Relaxed structures: CdHg3Zn4S8

In CdHg3Zn4S8, one Zn atom in 12 (site 2 of 4) was replaced by Al or Ga. All runs used one cell of 48 atoms, in which the atoms and the lattice relaxed.

Al substituting for Zn (site 2 of 4) in CdHg3Zn4S8 (P3m1), 1 in 12, relaxed in r2SCAN:
{"group": "P31m", "cell": {"a": 6.902, "c": 26.542}, "sites": [["Al", "1a", 0, 0, 0.989], ["Cd", "3c", 0, 0.3308, 0.1158], ["Hg", "3c", 0, 0.3333, 0.383], ["Hg", "3c", 0, 0.3366, 0.7462], ["Hg", "3c", 0, 0.6661, 0.2486], ["S", "1a", 0, 0, 0.4235], ["S", "1a", 0, 0, 0.9035], ["S", "2b", "1/3", "2/3", 0.4235], ["S", "2b", "1/3", "2/3", 0.9018], ["S", "3c", 0, 0.3211, 0.0162], ["S", "3c", 0, 0.3329, 0.2881], ["S", "3c", 0, 0.3335, 0.6517], ["S", "3c", 0, 0.6645, 0.151], ["S", "3c", 0, 0.6667, 0.5374], ["S", "3c", 0, 0.6693, 0.788], ["Zn", "1a", 0, 0, 0.5103], ["Zn", "2b", "1/3", "2/3", 0.5103], ["Zn", "2b", "1/3", "2/3", 0.9888], ["Zn", "3c", 0, 0.6607, 0.8739], ["Zn", "3c", 0, 0.6666, 0.6246]]}

Al substituting for Zn (site 2 of 4) in CdHg3Zn4S8 (P3m1), 1 in 12, relaxed in PBEsol:
{"group": "P31m", "cell": {"a": 6.86, "c": 26.26}, "sites": [["Al", "1a", 0, 0, 0.9897], ["Cd", "3c", 0, 0.3307, 0.1159], ["Hg", "3c", 0, 0.3333, 0.383], ["Hg", "3c", 0, 0.3363, 0.7466], ["Hg", "3c", 0, 0.666, 0.2487], ["S", "1a", 0, 0, 0.4227], ["S", "1a", 0, 0, 0.9031], ["S", "2b", "1/3", "2/3", 0.4227], ["S", "2b", "1/3", "2/3", 0.9017], ["S", "3c", 0, 0.3239, 0.0169], ["S", "3c", 0, 0.3328, 0.2877], ["S", "3c", 0, 0.3335, 0.6516], ["S", "3c", 0, 0.6644, 0.1514], ["S", "3c", 0, 0.6667, 0.5368], ["S", "3c", 0, 0.6692, 0.7876], ["Zn", "1a", 0, 0, 0.5102], ["Zn", "2b", "1/3", "2/3", 0.5102], ["Zn", "2b", "1/3", "2/3", 0.9894], ["Zn", "3c", 0, 0.6611, 0.8742], ["Zn", "3c", 0, 0.6666, 0.6248]]}

Ga substituting for Zn (site 2 of 4) in CdHg3Zn4S8 (P3m1), 1 in 12, relaxed in r2SCAN:
{"group": "P31m", "cell": {"a": 6.908, "c": 26.501}, "sites": [["Cd", "3c", 0, 0.3324, 0.1155], ["Ga", "1a", 0, 0, 0.9898], ["Hg", "3c", 0, 0.3333, 0.383], ["Hg", "3c", 0, 0.3361, 0.7463], ["Hg", "3c", 0, 0.6665, 0.2483], ["S", "1a", 0, 0, 0.4232], ["S", "1a", 0, 0, 0.9021], ["S", "2b", "1/3", "2/3", 0.4232], ["S", "2b", "1/3", "2/3", 0.9019], ["S", "3c", 0, 0.3299, 0.017], ["S", "3c", 0, 0.3332, 0.2879], ["S", "3c", 0, 0.3334, 0.6515], ["S", "3c", 0, 0.6659, 0.1513], ["S", "3c", 0, 0.6667, 0.5372], ["S", "3c", 0, 0.6687, 0.7878], ["Zn", "1a", 0, 0, 0.5102], ["Zn", "2b", "1/3", "2/3", 0.5103], ["Zn", "2b", "1/3", "2/3", 0.9895], ["Zn", "3c", 0, 0.6609, 0.8741], ["Zn", "3c", 0, 0.6666, 0.6246]]}

Ga substituting for Zn (site 2 of 4) in CdHg3Zn4S8 (P3m1), 1 in 12, relaxed in PBEsol:
{"group": "P31m", "cell": {"a": 6.864, "c": 26.233}, "sites": [["Cd", "3c", 0, 0.6675, 0.8843], ["Ga", "1a", 0, 0, 0.0097], ["Hg", "3c", 0, 0.3335, 0.7516], ["Hg", "3c", 0, 0.6643, 0.2534], ["Hg", "3c", 0, 0.6667, 0.617], ["S", "1a", 0, 0, 0.0984], ["S", "1a", 0, 0, 0.5775], ["S", "2b", "1/3", "2/3", 0.0982], ["S", "2b", "1/3", "2/3", 0.5775], ["S", "3c", 0, 0.3315, 0.2127], ["S", "3c", 0, 0.3333, 0.4633], ["S", "3c", 0, 0.3341, 0.8484], ["S", "3c", 0, 0.6666, 0.3486], ["S", "3c", 0, 0.6668, 0.7123], ["S", "3c", 0, 0.6678, 0.9824], ["Zn", "1a", 0, 0, 0.4898], ["Zn", "2b", "1/3", "2/3", 0.01], ["Zn", "2b", "1/3", "2/3", 0.4898], ["Zn", "3c", 0, 0.3334, 0.3752], ["Zn", "3c", 0, 0.3386, 0.1257]]}
